Relaxed structures: Ta2WMo2

In Ta2WMo2, every Mo atom was replaced by Ti, Nb or Ru. Each began in the structure of Ta2WMo2, and the atoms and the lattice relaxed within its symmetry.

Ta2WMo2 (I4mm), relaxed in r2SCAN:
{"group": "I4mm", "cell": {"a": 3.201, "c": 16.083}, "sites": [["Mo", "2a", 0, 0, 0.0029], ["Mo", "2a", 0, 0, 0.7999], ["Ta", "2a", 0, 0, 0.2012], ["Ta", "2a", 0, 0, 0.3995], ["W", "2a", 0, 0, 0.5965]]}

Ta2WMo2 (I4mm), relaxed in r2SCAN+SOC:
{"group": "I4mm", "cell": {"a": 3.201, "c": 16.078}, "sites": [["Mo", "2a", 0, 0, 0.0029], ["Mo", "2a", 0, 0, 0.7999], ["Ta", "2a", 0, 0, 0.2012], ["Ta", "2a", 0, 0, 0.3995], ["W", "2a", 0, 0, 0.5965]]}

Ta2WTi2 (I4mm), unstable to distortion according to a learned potential, relaxed in PBEsol:
{"group": "I4mm", "cell": {"a": 3.194, "c": 16.294}, "sites": [["Ta", "2a", 0, 0, 0.1948], ["Ta", "2a", 0, 0, 0.4005], ["Ti", "2a", 0, 0, 0.006], ["Ti", "2a", 0, 0, 0.7988], ["W", "2a", 0, 0, 0.5999]]}

Ta2WTi2 (I4mm), unstable to distortion according to a learned potential, relaxed in r2SCAN+SOC:
{"group": "I4mm", "cell": {"a": 3.208, "c": 16.58}, "sites": [["Ta", "2a", 0, 0, 0.1937], ["Ta", "2a", 0, 0, 0.4009], ["Ti", "2a", 0, 0, 0.0072], ["Ti", "2a", 0, 0, 0.798], ["W", "2a", 0, 0, 0.6003]]}

Ta2WNb2 (I4mm), relaxed in PBEsol:
{"group": "I4mm", "cell": {"a": 3.241, "c": 16.307}, "sites": [["Nb", "2a", 0, 0, 0.0035], ["Nb", "2a", 0, 0, 0.7997], ["Ta", "2a", 0, 0, 0.1968], ["Ta", "2a", 0, 0, 0.4003], ["W", "2a", 0, 0, 0.5997]]}

Ta2WNb2 (I4mm), relaxed in r2SCAN+SOC:
{"group": "I4mm", "cell": {"a": 3.262, "c": 16.46}, "sites": [["Nb", "2a", 0, 0, 0.0039], ["Nb", "2a", 0, 0, 0.7996], ["Ta", "2a", 0, 0, 0.1964], ["Ta", "2a", 0, 0, 0.4003], ["W", "2a", 0, 0, 0.5997]]}

Ta2WRu2 (I4mm), unstable to distortion according to a learned potential, relaxed in PBEsol:
{"group": "I4mm", "cell": {"a": 3.179, "c": 15.438}, "sites": [["Ru", "2a", 0, 0, 0.8019], ["Ru", "2a", 0, 0, 0.9977], ["Ta", "2a", 0, 0, 0.1998], ["Ta", "2a", 0, 0, 0.402], ["W", "2a", 0, 0, 0.5985]]}

Ta2WRu2 (I4mm), unstable to distortion according to a learned potential, relaxed in r2SCAN+SOC:
{"group": "I4mm", "cell": {"a": 3.179, "c": 15.704}, "sites": [["Ru", "2a", 0, 0, 0.8029], ["Ru", "2a", 0, 0, 0.996], ["Ta", "2a", 0, 0, 0.1986], ["Ta", "2a", 0, 0, 0.4018], ["W", "2a", 0, 0, 0.6008]]}

Ta2WRu2 (I4mm), held on the lattice of Ta2WMo2, relaxed in r2SCAN:
{"group": "I4mm", "cell": {"a": 3.201, "c": 16.083}, "sites": [["Ru", "2a", 0, 0, 0.8036], ["Ru", "2a", 0, 0, 0.9951], ["Ta", "2a", 0, 0, 0.1976], ["Ta", "2a", 0, 0, 0.4017], ["W", "2a", 0, 0, 0.602]]}

Ta2WRu2 (I4mm), held on the lattice of Ta2WMo2, relaxed in PBEsol:
{"group": "I4mm", "cell": {"a": 3.181, "c": 15.987}, "sites": [["Ru", "2a", 0, 0, 0.8022], ["Ru", "2a", 0, 0, 0.9968], ["Ta", "2a", 0, 0, 0.1993], ["Ta", "2a", 0, 0, 0.4019], ["W", "2a", 0, 0, 0.5998]]}

Ta2WRu2 (I4mm), held on the lattice of Ta2WMo2, relaxed in r2SCAN+SOC:
{"group": "I4mm", "cell": {"a": 3.201, "c": 16.077}, "sites": [["Ru", "2a", 0, 0, 0.8035], ["Ru", "2a", 0, 0, 0.9949], ["Ta", "2a", 0, 0, 0.198], ["Ta", "2a", 0, 0, 0.4017], ["W", "2a", 0, 0, 0.6018]]}
